Relaxed structures: MgCdSe2

Films of MgCdSe2 with (11-20) faces were cut to different thicknesses. Each has the bulk's composition, and bare surfaces. Indices refer to the conventional cell of the ordered crystal (R-3m). On the cubic axes of the simpler crystal in which Mg and Cd aren't told apart, (11-20) is of the type {110}. The in-plane lattice was held at the bulk's, and all atoms relaxed.

The (11-20) surface of MgCdSe2 (R-3m), 3.9 Å film, relaxed in PBEsol (VASP):
8
Lattice="6.7888 -0.0005 0 -2.2729 6.4135 0 0 0 14.9641" pbc="T T F"
Se 1.225 1.608 6.28
Se 3.291 4.805 6.28
Mg 3.394 0 7.035
Cd -1.136 3.207 7.088
Cd 0 0 7.876
Mg 2.258 3.207 7.929
Se 4.428 1.598 8.685
Se 0.088 4.815 8.685

The (11-20) surface of MgCdSe2 (R-3m), 5.9 Å film, relaxed in PBEsol (VASP):
12
Lattice="6.7888 -0.0005 0 -2.2729 6.4135 0 0 0 16.9282" pbc="T T F"
Se 1.128 1.646 6.493
Se 3.388 4.767 6.493
Cd -1.136 3.207 6.573
Mg 3.394 0 6.722
Cd 0 0 8.464
Se 4.43 1.607 8.464
Mg 2.258 3.207 8.464
Se 0.086 4.806 8.464
Mg 3.394 0 10.206
Se 1.128 1.646 10.435
Cd -1.136 3.207 10.355
Se 3.388 4.767 10.435

The (11-20) surface of MgCdSe2 (R-3m), 7.9 Å film, relaxed in PBEsol (VASP):
16
Lattice="6.7888 -0.0005 0 -2.2729 6.4135 0 0 0 18.8923" pbc="T T F"
Se 1.179 1.657 6.341
Se 3.337 4.756 6.341
Cd -1.136 3.207 6.805
Mg 3.394 0 6.901
Cd 0 0 8.037
Mg 2.258 3.207 8.149
Se 4.469 1.605 8.558
Se 0.047 4.808 8.558
Se 1.184 1.601 10.335
Se 3.332 4.812 10.335
Mg 3.394 0 10.743
Cd -1.136 3.207 10.855
Mg 2.258 3.207 11.991
Cd 0 0 12.087
Se 4.474 1.549 12.551
Se 0.042 4.864 12.551
